Relaxed structures: Li2TaNbO6

In Li2TaNbO6, one Nb atom in 4 was replaced by Ti or Hf. All runs used one cell of 40 atoms, in which the atoms and the lattice relaxed.

Ti substituting for Nb in Li2TaNbO6 (R3), 1 in 4, spin-polarized, relaxed in PBEsol (VASP):
{"group": "R3", "cell": {"a": 10.259, "c": 13.772}, "sites": [["Li", "3a", 0, 0, 0.2128], ["Li", "3a", 0, 0, 0.7196], ["Li", "9b", 0.0064, 0.5029, 0.7215], ["Li", "9b", 0.1677, 0.8314, 0.5542], ["Nb", "9b", 0.0001, 0.5004, 0.0028], ["O", "9b", 0.0215, 0.1717, 0.4344], ["O", "9b", 0.0229, 0.3529, 0.9337], ["O", "9b", 0.0251, 0.6749, 0.4363], ["O", "9b", 0.0263, 0.8554, 0.9359], ["O", "9b", 0.1482, 0.6725, 0.9354], ["O", "9b", 0.1487, 0.477, 0.434], ["O", "9b", 0.1614, 0.1434, 0.6017], ["O", "9b", 0.1617, 0.0229, 0.1013], ["Ta", "3a", 0, 0, 0.5025], ["Ta", "9b", 0.0025, 0.5024, 0.5046], ["Ti", "3a", 0, 0, 0.0032]]}

Hf substituting for Nb in Li2TaNbO6 (R3), 1 in 4, spin-polarized, relaxed in PBEsol (VASP):
{"group": "R3", "cell": {"a": 10.303, "c": 13.864}, "sites": [["Hf", "3a", 0, 0, 0.0083], ["Li", "3a", 0, 0, 0.2201], ["Li", "3a", 0, 0, 0.7186], ["Li", "9b", 0.0004, 0.5009, 0.2188], ["Li", "9b", 0.1664, 0.3337, 0.0551], ["Nb", "9b", 0.0007, 0.5001, 0.0014], ["O", "9b", 0.0235, 0.3517, 0.9354], ["O", "9b", 0.0236, 0.6723, 0.4331], ["O", "9b", 0.0241, 0.8447, 0.9339], ["O", "9b", 0.0249, 0.1723, 0.4348], ["O", "9b", 0.1483, 0.6698, 0.9342], ["O", "9b", 0.1486, 0.4763, 0.4342], ["O", "9b", 0.1617, 0.1414, 0.6009], ["O", "9b", 0.1636, 0.017, 0.1056], ["Ta", "3a", 0, 0, 0.5027], ["Ta", "9b", 0.0057, 0.5053, 0.5046]]}
